Relaxed structures: NbSiC2

In NbSiC2, one C atom in 16 (next to 1 Nb and 3 Si) was replaced by N or P. All runs used one cell of 32 atoms, in which the atoms and the lattice relaxed.

NbSiC2 (P63mc), relaxed in r2SCAN (VASP):
{"group": "P6_3mc", "cell": {"a": 3.201, "c": 11.088}, "sites": [["C", "2a", 0, 0, 0.0144], ["C", "2b", "1/3", "2/3", 0.2383], ["Nb", "2b", "1/3", "2/3", 0.4346], ["Si", "2a", 0, 0, 0.1886]]}

N substituting for C (next to 1 Nb and 3 Si) in NbSiC2 (P63mc), 1 in 16, relaxed in r2SCAN (VASP):
{"group": "P3m1", "cell": {"a": 6.361, "c": 11.165}, "sites": [["C", "1b", "1/3", "2/3", 0.2387], ["C", "1c", "2/3", "1/3", 0.0147], ["C", "1c", "2/3", "1/3", 0.5152], ["C", "3d", 0.1636, 0.3271, 0.0166], ["C", "3d", 0.1658, 0.3317, 0.5164], ["C", "3d", 0.3339, 0.167, 0.2387], ["C", "3d", 0.5008, 0.0015, 0.7385], ["N", "1a", 0, 0, 0.7312], ["Nb", "1a", 0, 0, 0.9327], ["Nb", "1b", "1/3", "2/3", 0.4339], ["Nb", "3d", 0.0031, 0.5016, 0.9362], ["Nb", "3d", 0.3345, 0.1672, 0.4337], ["Si", "1c", "2/3", "1/3", 0.1883], ["Si", "1c", "2/3", "1/3", 0.6877], ["Si", "3d", 0.1663, 0.3326, 0.1894], ["Si", "3d", 0.168, 0.336, 0.6857]]}

N substituting for C (next to 1 Nb and 3 Si) in NbSiC2 (P63mc), 1 in 16, relaxed in PBE (VASP):
{"group": "P3m1", "cell": {"a": 6.373, "c": 11.219}, "sites": [["C", "1b", "1/3", "2/3", 0.2387], ["C", "1c", "2/3", "1/3", 0.0143], ["C", "1c", "2/3", "1/3", 0.5149], ["C", "3d", 0.1636, 0.3272, 0.0165], ["C", "3d", 0.1662, 0.3325, 0.5164], ["C", "3d", 0.334, 0.167, 0.239], ["C", "3d", 0.5008, 0.0016, 0.7389], ["N", "1a", 0, 0, 0.7318], ["Nb", "1a", 0, 0, 0.9321], ["Nb", "1b", "1/3", "2/3", 0.4332], ["Nb", "3d", 0.0031, 0.5015, 0.9355], ["Nb", "3d", 0.3338, 0.1669, 0.4332], ["Si", "1c", "2/3", "1/3", 0.1888], ["Si", "1c", "2/3", "1/3", 0.6879], ["Si", "3d", 0.1663, 0.3327, 0.1898], ["Si", "3d", 0.1682, 0.3364, 0.6861]]}

P substituting for C (next to 1 Nb and 3 Si) in NbSiC2 (P63mc), 1 in 16, relaxed in r2SCAN (VASP):
{"group": "P3m1", "cell": {"a": 6.455, "c": 11.229}, "sites": [["C", "1b", "1/3", "2/3", 0.2403], ["C", "1c", "2/3", "1/3", 0.0177], ["C", "1c", "2/3", "1/3", 0.5113], ["C", "3d", 0.0011, 0.5005, 0.7346], ["C", "3d", 0.1679, 0.3357, 0.5103], ["C", "3d", 0.1781, 0.3562, 0.0183], ["C", "3d", 0.3325, 0.1663, 0.2388], ["Nb", "1a", 0, 0, 0.9723], ["Nb", "1b", "1/3", "2/3", 0.4315], ["Nb", "3d", 0.3325, 0.1662, 0.4327], ["Nb", "3d", 0.5032, 0.0064, 0.9325], ["P", "1a", 0, 0, 0.7558], ["Si", "1c", "2/3", "1/3", 0.1888], ["Si", "1c", "2/3", "1/3", 0.6853], ["Si", "3d", 0.1685, 0.337, 0.1898], ["Si", "3d", 0.1823, 0.3645, 0.678]]}

P substituting for C (next to 1 Nb and 3 Si) in NbSiC2 (P63mc), 1 in 16, relaxed in PBE (VASP):
{"group": "P3m1", "cell": {"a": 6.467, "c": 11.28}, "sites": [["C", "1b", "1/3", "2/3", 0.2404], ["C", "1c", "2/3", "1/3", 0.0176], ["C", "1c", "2/3", "1/3", 0.5113], ["C", "3d", 0.0007, 0.5004, 0.7353], ["C", "3d", 0.1676, 0.3351, 0.51], ["C", "3d", 0.178, 0.3559, 0.018], ["C", "3d", 0.3327, 0.1663, 0.2389], ["Nb", "1a", 0, 0, 0.9717], ["Nb", "1b", "1/3", "2/3", 0.4313], ["Nb", "3d", 0.3329, 0.1664, 0.432], ["Nb", "3d", 0.5031, 0.0062, 0.9322], ["P", "1a", 0, 0, 0.7562], ["Si", "1c", "2/3", "1/3", 0.1889], ["Si", "1c", "2/3", "1/3", 0.686], ["Si", "3d", 0.1683, 0.3365, 0.1904], ["Si", "3d", 0.1826, 0.3652, 0.678]]}
